Relaxed structures: InGa3TeSe3

One point defect at a time was put into InGa3TeSe3: Se vacancy (site 6 of 6); Se-on-Te antisite (site 1 of 2). The perfect cell has 32 atoms. Its lattice was held, and the atoms relaxed.

InGa3TeSe3 (P1), relaxed in PBE+D3(BJ) (GPAW):
32
Lattice="-1.2737 3.9247 6.6447 1.2737 3.9247 -6.6447 -16.5651 -1.9624 0.0692" pbc="T T T"
Ga -14.02 1.971 -6.276
In -8.844 3.916 -4.157
Ga -6.277 3.916 -3.704
Ga -0.494 1.971 -3.432
Se -10.367 1.953 -3.293
Ga -14.646 0.009 -2.933
Ga -14.646 3.934 -2.933
Se -1.812 3.934 -2.589
Te -5.156 1.954 -2.313
Se -13.756 1.973 -1.626
In -9.476 1.953 -0.817
In -9.476 5.877 -0.817
Ga -6.914 1.954 -0.3
Ga -6.914 5.879 -0.3
Ga -1.128 0.008 -0.199
Ga -1.128 3.933 -0.199
Se -11.018 -0.01 0.017
Se -11.018 3.915 0.017
Ga -15.294 1.971 0.368
Te -2.665 1.972 0.705
Te -2.665 5.896 0.705
Se -6.01 -0.009 0.985
Se -6.01 3.916 0.985
Se -14.419 0.01 1.692
Se -14.419 3.935 1.692
In -10.117 3.916 2.487
Ga -7.55 3.916 2.941
Ga -1.768 1.971 3.213
Se -11.641 1.953 3.352
Se -3.086 3.934 4.056
Te -6.43 1.954 4.331
Se -15.03 1.973 5.019

A neutral Se vacancy (site 6 of 6) in InGa3TeSe3 (P1), 32-atom cell, relaxed in PBE+D3(BJ) (GPAW):
31
Lattice="-1.2737 3.9247 6.6447 1.2737 3.9247 -6.6447 -16.5651 -1.9624 0.0692" pbc="T T T"
Ga -13.982 1.966 -6.27
In -8.964 3.676 -4.039
Ga -6.336 3.858 -3.691
Ga -0.464 1.971 -3.431
Ga -14.611 0.005 -2.93
Ga -14.602 3.934 -2.925
Se -1.761 3.937 -2.563
Te -5.095 1.956 -2.297
Se -13.69 1.968 -1.638
In -9.524 1.955 -1.128
In -9.541 5.881 -0.826
Ga -6.968 1.955 -0.365
Ga -6.985 5.881 -0.31
Ga -1.094 0.002 -0.187
Ga -1.056 3.937 -0.175
Se -11.016 0.025 0.037
Se -11.018 3.885 0.036
Ga -15.202 1.974 0.388
Te -2.616 1.979 0.712
Te -2.636 5.886 0.703
Se -6.096 -0.003 0.972
Se -6.1 3.915 0.97
Se -14.358 -0.012 1.711
Se -14.351 3.954 1.716
In -10.231 4.143 2.6
Ga -7.605 3.977 2.957
Ga -1.724 1.967 3.221
Se -11.626 1.953 3.321
Se -3.043 3.928 4.065
Te -6.528 1.953 4.303
Se -14.992 1.974 5.026

A neutral Se-on-Te antisite (site 1 of 2) in InGa3TeSe3 (P1), 32-atom cell, relaxed in PBE+D3(BJ) (GPAW):
32
Lattice="-1.2737 3.9247 6.6447 1.2737 3.9247 -6.6447 -16.5651 -1.9624 0.0692" pbc="T T T"
Ga -14.046 1.96 -6.293
In -8.83 3.922 -4.144
Ga -6.262 3.926 -3.686
Ga -0.512 1.971 -3.506
Se -10.346 1.954 -3.275
Ga -14.665 0.009 -2.969
Ga -14.668 3.933 -2.953
Se -1.829 3.934 -2.611
Te -5.161 1.952 -2.298
Se -13.785 1.968 -1.647
In -9.464 1.952 -0.795
In -9.469 5.878 -0.8
Ga -6.9 1.953 -0.271
Ga -6.906 5.879 -0.275
Ga -1.162 3.975 -0.196
Se -11.014 -0.009 0.033
Se -11.013 3.913 0.03
Ga -15.317 1.983 0.352
Te -2.684 1.973 0.69
Se -2.496 5.896 0.715
Se -5.991 -0.013 1.007
Se -5.993 3.92 1.007
Se -14.45 0.01 1.664
Se -14.416 3.936 1.674
In -10.107 3.909 2.5
Ga -7.538 3.905 2.959
Ga -1.789 1.971 3.195
Se -11.637 1.951 3.368
Se -3.103 3.935 4.033
Te -6.414 1.954 4.366
Se -15.06 1.978 4.999
Ga -2.437 3.892 6.449
